Y2ScInAl8N12 (Cm)

Y2ScInAl8N12 was built from YScAl4N6 (Cm; itself made from YAl2N3 by substitution) by replacing 50% of the Sc by In in an ordered pattern.

The geometry is from r2SCAN (VASP, 520 eV cutoff) under symmetry constraints. Single-point runs followed with the hybrid HSE06 (VASP). Values from PBEsol (VASP) follow a separate relaxation.

Computing times, on virtual CPUs of a shared server
Method | k-points | One run
r2SCAN (VASP) | 4×3×3 | not given
r2SCAN (GPAW) | 4×3×3 | 27 min on 8 CPUs
PBEsol (VASP) | 4×3×3 | not given
TPSS (VASP) | 4×3×3 | not given
HSE06 (VASP) | 2×2×2 | not given
One run is the wall time to compute the 24-atom cell from scratch, at fixed geometry with those k-points, plus any analysis of its bands, orbitals and charges, which differs between methods.

Monoclinic, Cm (No. 8), with a = 11.674 Å, b = 9.958 Å, c = 5.697 Å, β = 119.2°
N 4b (0.0686, 0.314, 0.718), 4b (0.0723, 0.183, 0.222), 4b (0.3204, 0.306, 0.682), 4b (0.3206, 0.194, 0.179), 2a (0.0328, 0, 0.734), 2a (0.5337, 0, 0.228), 2a (0.3093, 0, 0.591), 2a (0.7848, 0, 0.069)
Al 4b (0.2530, 0.326, 0.917), 4b (0.2589, 0.170, 0.424), 4b (0.0039, 0.324, 0.342), 4b (0.0037, 0.175, 0.843)
In 2a (0.0049, 0, 0.320)
Sc 2a (0.5185, 0, 0.830)
Y 2a (0.2688, 0, 0.944), 2a (0.7684, 0, 0.453)

At 0 K, the machine-learned potential PET-OMAD-S finds no imaginary vibration in a supercell of 48 atoms.

Band gap (eV): r2SCAN gives 3.26, HSE06 gives 4.04, PBEsol gives 2.74
Formation energy (eV/atom): r2SCAN gives −1.577, PBEsol gives −1.416
Volume per atom (Å³): r2SCAN gives 12.05, PBEsol gives 12.03
Harmonic-mean electron mass (m_e): r2SCAN gives 0.428, PBEsol gives 0.357

In r2SCAN the gap is indirect; the valence edge is mainly N p.